Relaxed structures: Ba2In2O5

Films of Ba2In2O5 with (001) faces were cut to different thicknesses. Each has the bulk's composition, and bare surfaces. Indices refer to the conventional cell of the ordered crystal (C2/m). The in-plane lattice was held at the bulk's, and all atoms relaxed.

The (001) surface of Ba2In2O5 (C2/m), 5.9 Å film, relaxed in HSE06:
9
Lattice="6.3172 0.0275 0 -1.489 4.0464 0 0 0 18.2846" pbc="T T F"
O 0.811 0.298 6.6
Ba 2.917 1.073 7.241
In 4.753 4.046 8.35
O 5.464 2.011 8.826
O 2.828 3.338 9.142
O 1.682 0.619 9.458
In 0.904 2.63 9.935
Ba 4.229 1.556 11.043
O 0.017 2.304 11.685

The (001) surface of Ba2In2O5 (C2/m), 5.9 Å film, relaxed in PBEsol:
9
Lattice="6.2763 0.0004 0 -1.4969 4.0677 0 0 0 18.2846" pbc="T T F"
O 0.855 0.315 6.6
Ba 2.952 1.086 7.282
In 4.722 4.047 8.339
O 5.399 1.987 8.801
O 2.796 3.338 9.142
O 1.689 0.621 9.483
In 0.869 2.629 9.945
Ba 4.136 1.522 11.003
O -0.043 2.293 11.685

The (001) surface of Ba2In2O5 (C2/m), 5.9 Å film, relaxed in r2SCAN:
9
Lattice="6.3009 0.0032 0 -1.5009 4.0785 0 0 0 18.2846" pbc="T T F"
O 0.819 0.301 6.599
Ba 2.949 1.085 7.239
In 4.732 4.057 8.357
O 5.431 1.999 8.809
O 2.808 3.349 9.142
O 1.686 0.62 9.475
In 0.884 2.641 9.928
Ba 4.168 1.534 11.045
O -0.002 2.315 11.686

The (001) surface of Ba2In2O5 (C2/m), 5.9 Å film, relaxed in r2SCAN+D3(BJ)-ATM:
9
Lattice="6.2779 -0.0071 0 -1.5021 4.0819 0 0 0 18.2846" pbc="T T F"
O 0.813 0.299 6.599
Ba 2.946 1.084 7.238
In 4.709 4.05 8.359
O 5.404 1.989 8.808
O 2.792 3.345 9.142
O 1.683 0.619 9.477
In 0.876 2.64 9.925
Ba 4.141 1.524 11.046
O -0.004 2.316 11.686

The (001) surface of Ba2In2O5 (C2/m), 11.9 Å film, relaxed in HSE06:
18
Lattice="6.3172 0.0275 0 -1.489 4.0464 0 0 0 24.2321" pbc="T T F"
O 0.62 0.228 6.618
Ba 2.764 1.017 7.124
In 4.565 3.977 8.359
O 2.553 3.237 8.656
O 5.337 1.964 8.935
O 1.505 0.554 9.571
In 0.836 2.605 9.814
Ba 4.083 1.502 11.153
O 0.273 2.398 11.783
O 3.383 3.542 12.449
Ba 1.063 0.391 13.079
In 2.821 3.335 14.418
O 3.64 1.34 14.661
O 4.637 4.004 15.297
O 1.103 2.703 15.576
In 5.408 1.99 15.873
Ba 2.381 0.876 17.109
O 4.526 1.665 17.614

The (001) surface of Ba2In2O5 (C2/m), 11.9 Å film, relaxed in PBEsol:
18
Lattice="6.2763 0.0004 0 -1.4969 4.0677 0 0 0 24.2321" pbc="T T F"
O 0.738 0.271 6.684
Ba 2.873 1.057 7.222
In 4.618 4.009 8.421
O 2.599 3.266 8.713
O 5.367 1.975 8.969
O 1.596 0.587 9.668
In 0.894 2.638 9.897
Ba 4.063 1.495 11.147
O 0.251 2.401 11.842
O 3.357 3.544 12.39
Ba 1.041 0.383 13.085
In 2.714 3.308 14.336
O 3.508 1.291 14.564
O 4.517 3.971 15.263
O 1.008 2.68 15.519
In 5.266 1.938 15.811
Ba 2.231 0.821 17.01
O 4.367 1.607 17.548

The (001) surface of Ba2In2O5 (C2/m), 11.9 Å film, relaxed in r2SCAN:
18
Lattice="6.3009 0.0032 0 -1.5009 4.0785 0 0 0 24.2321" pbc="T T F"
O 0.702 0.258 6.652
Ba 2.865 1.054 7.159
In 4.616 4.014 8.401
O 2.601 3.272 8.708
O 5.376 1.978 8.93
O 1.568 0.577 9.634
In 0.878 2.638 9.855
Ba 4.065 1.496 11.142
O 0.265 2.413 11.808
O 3.359 3.552 12.424
Ba 1.06 0.39 13.09
In 2.747 3.326 14.377
O 3.557 1.309 14.598
O 4.549 3.99 15.302
O 1.023 2.692 15.524
In 5.309 1.954 15.831
Ba 2.26 0.832 17.073
O 4.423 1.628 17.58

The (001) surface of Ba2In2O5 (C2/m), 11.9 Å film, relaxed in r2SCAN+D3(BJ)-ATM:
18
Lattice="6.2779 -0.0071 0 -1.5021 4.0819 0 0 0 24.2321" pbc="T T F"
O 0.715 0.263 6.674
Ba 2.878 1.059 7.179
In 4.61 4.014 8.425
O 2.598 3.273 8.727
O 5.365 1.974 8.942
O 1.575 0.58 9.663
In 0.884 2.643 9.875
Ba 4.047 1.489 11.146
O 0.262 2.414 11.822
O 3.339 3.546 12.41
Ba 1.056 0.388 13.086
In 2.717 3.317 14.357
O 3.528 1.298 14.569
O 4.514 3.978 15.29
O 1.003 2.686 15.505
In 5.269 1.939 15.807
Ba 2.225 0.819 17.053
O 4.388 1.615 17.558

The (001) surface of Ba2In2O5 (C2/m), 17.8 Å film, relaxed in HSE06:
27
Lattice="6.3172 0.0275 0 -1.489 4.0464 0 0 0 30.1795" pbc="T T F"
O 0.556 0.205 6.562
Ba 2.701 0.994 7.08
In 4.506 3.955 8.305
O 2.499 3.217 8.627
O 5.269 1.939 8.891
O 1.448 0.533 9.5
In 0.77 2.581 9.771
Ba 4.021 1.48 11.097
O 0.224 2.38 11.735
O 3.358 3.533 12.446
Ba 0.945 0.348 13.112
In 2.684 3.285 14.36
O 3.561 1.311 14.698
O 0.828 2.602 15.09
O 4.413 3.921 15.482
In 5.29 1.947 15.819
Ba 2.2 0.81 17.068
O 4.616 1.699 17.733
O 1.433 2.824 18.445
Ba 3.953 3.752 19.083
In 0.886 2.623 20.408
O 1.698 0.625 20.68
O 2.705 3.292 21.289
O 5.475 2.015 21.553
In 3.468 1.276 21.874
Ba 0.445 0.164 23.099
O 2.589 0.953 23.617

The (001) surface of Ba2In2O5 (C2/m), 17.8 Å film, relaxed in PBEsol:
27
Lattice="6.2763 0.0004 0 -1.4969 4.0677 0 0 0 30.1795" pbc="T T F"
O 0.732 0.269 6.675
Ba 2.867 1.055 7.227
In 4.614 4.007 8.413
O 2.601 3.266 8.732
O 5.352 1.97 8.97
O 1.596 0.587 9.642
In 0.882 2.634 9.897
Ba 4.062 1.495 11.144
O 0.255 2.403 11.838
O 3.386 3.555 12.445
Ba 0.982 0.361 13.167
In 2.662 3.289 14.344
O 3.527 1.298 14.665
O 0.812 2.608 15.09
O 4.373 3.918 15.515
In 5.238 1.928 15.835
Ba 2.139 0.787 17.013
O 4.514 1.661 17.734
O 1.368 2.813 18.342
Ba 3.838 3.722 19.035
In 0.741 2.582 20.283
O 1.524 0.561 20.537
O 2.548 3.247 21.21
O 5.299 1.95 21.447
In 3.285 1.209 21.767
Ba 0.253 0.093 22.953
O 2.389 0.879 23.505

The (001) surface of Ba2In2O5 (C2/m), 17.8 Å film, relaxed in r2SCAN:
27
Lattice="6.3009 0.0032 0 -1.5009 4.0785 0 0 0 30.1795" pbc="T T F"
O 0.68 0.25 6.615
Ba 2.844 1.047 7.135
In 4.597 4.007 8.365
O 2.587 3.267 8.696
O 5.346 1.967 8.904
O 1.554 0.572 9.58
In 0.852 2.629 9.824
Ba 4.044 1.488 11.113
O 0.257 2.41 11.774
O 3.375 3.557 12.449
Ba 0.987 0.363 13.133
In 2.673 3.299 14.357
O 3.547 1.305 14.661
O 0.816 2.616 15.09
O 4.386 3.929 15.519
In 5.26 1.936 15.823
Ba 2.146 0.79 17.046
O 4.558 1.677 17.73
O 1.375 2.821 18.405
Ba 3.889 3.747 19.067
In 0.78 2.603 20.355
O 1.579 0.581 20.6
O 2.587 3.268 21.276
O 5.346 1.967 21.483
In 3.336 1.228 21.814
Ba 0.289 0.106 23.045
O 2.453 0.903 23.565

The (001) surface of Ba2In2O5 (C2/m), 17.8 Å film, relaxed in r2SCAN+D3(BJ)-ATM:
27
Lattice="6.2779 -0.0071 0 -1.5021 4.0819 0 0 0 30.1795" pbc="T T F"
O 0.692 0.255 6.654
Ba 2.857 1.051 7.17
In 4.59 4.007 8.407
O 2.584 3.268 8.728
O 5.334 1.963 8.935
O 1.562 0.575 9.625
In 0.859 2.634 9.859
Ba 4.03 1.483 11.138
O 0.264 2.414 11.805
O 3.366 3.556 12.455
Ba 0.991 0.365 13.146
In 2.659 3.296 14.357
O 3.534 1.3 14.648
O 0.809 2.615 15.09
O 4.362 3.922 15.532
In 5.236 1.927 15.822
Ba 2.128 0.783 17.034
O 4.529 1.667 17.724
O 1.354 2.815 18.375
Ba 3.865 3.74 19.042
In 0.758 2.596 20.32
O 1.558 0.573 20.554
O 2.561 3.26 21.245
O 5.311 1.954 21.451
In 3.305 1.216 21.773
Ba 0.263 0.097 23.01
O 2.428 0.893 23.526
